Relaxed structures: CdHg2SeTe2

In CdHg2SeTe2, one Se atom in 4 was replaced by S, Cl or Sb. All runs used one cell of 24 atoms, in which the atoms and the lattice relaxed.

S substituting for Se in CdHg2SeTe2 (P3m1), 1 in 4, relaxed in PBEsol (VASP):
{"group": "P3m1", "cell": {"a": 9.008, "c": 11.025}, "sites": [["Cd", "1b", "1/3", "2/3", 0.1628], ["Cd", "3d", 0.333, 0.1665, 0.1686], ["Hg", "1a", 0, 0, 0.5212], ["Hg", "1c", "2/3", "1/3", 0.8203], ["Hg", "3d", 0.0004, 0.5002, 0.5115], ["Hg", "3d", 0.1622, 0.3243, 0.8191], ["S", "1a", 0, 0, 0.7522], ["Se", "3d", 0.001, 0.5005, 0.7519], ["Te", "1b", "1/3", "2/3", 0.4176], ["Te", "1c", "2/3", "1/3", 0.0781], ["Te", "3d", 0.1657, 0.3314, 0.0754], ["Te", "3d", 0.3307, 0.1654, 0.4227]]}

Cl substituting for Se in CdHg2SeTe2 (P3m1), 1 in 4, relaxed in PBEsol (VASP):
{"group": "P3m1", "cell": {"a": 9.153, "c": 10.985}, "sites": [["Cd", "1b", "1/3", "2/3", 0.1604], ["Cd", "3d", 0.3345, 0.1673, 0.1689], ["Cl", "1a", 0, 0, 0.7485], ["Hg", "1a", 0, 0, 0.4959], ["Hg", "1c", "2/3", "1/3", 0.8239], ["Hg", "3d", 0.0049, 0.5024, 0.5078], ["Hg", "3d", 0.183, 0.3659, 0.8241], ["Se", "3d", 0.5025, 0.0051, 0.7508], ["Te", "1b", "1/3", "2/3", 0.4174], ["Te", "1c", "2/3", "1/3", 0.0827], ["Te", "3d", 0.1649, 0.3298, 0.0799], ["Te", "3d", 0.336, 0.168, 0.4256]]}

Sb substituting for Se in CdHg2SeTe2 (P3m1), 1 in 4, spin-polarized, relaxed in PBEsol (VASP):
{"group": "P3m1", "cell": {"a": 9.073, "c": 11.084}, "sites": [["Cd", "1b", "1/3", "2/3", 0.1764], ["Cd", "3d", 0.3335, 0.1667, 0.163], ["Hg", "1a", 0, 0, 0.5007], ["Hg", "1c", "2/3", "1/3", 0.8182], ["Hg", "3d", 0.1651, 0.3303, 0.821], ["Hg", "3d", 0.5013, 0.0026, 0.5157], ["Sb", "1a", 0, 0, 0.7464], ["Se", "3d", 0.0008, 0.5004, 0.7544], ["Te", "1b", "1/3", "2/3", 0.4288], ["Te", "1c", "2/3", "1/3", 0.0747], ["Te", "3d", 0.1689, 0.3377, 0.0801], ["Te", "3d", 0.337, 0.1685, 0.4175]]}

Sb substituting for Se in CdHg2SeTe2 (P3m1), 1 in 4, spin-polarized, relaxed in r2SCAN (VASP):
{"group": "P3m1", "cell": {"a": 9.168, "c": 11.166}, "sites": [["Cd", "1b", "1/3", "2/3", 0.1745], ["Cd", "3d", 0.3337, 0.1668, 0.1629], ["Hg", "1a", 0, 0, 0.4985], ["Hg", "1c", "2/3", "1/3", 0.8172], ["Hg", "3d", 0.1637, 0.3274, 0.8199], ["Hg", "3d", 0.5007, 0.0014, 0.5169], ["Sb", "1a", 0, 0, 0.7448], ["Se", "3d", 0.001, 0.5005, 0.7553], ["Te", "1b", "1/3", "2/3", 0.4282], ["Te", "1c", "2/3", "1/3", 0.075], ["Te", "3d", 0.1685, 0.3369, 0.0805], ["Te", "3d", 0.3377, 0.1688, 0.4185]]}
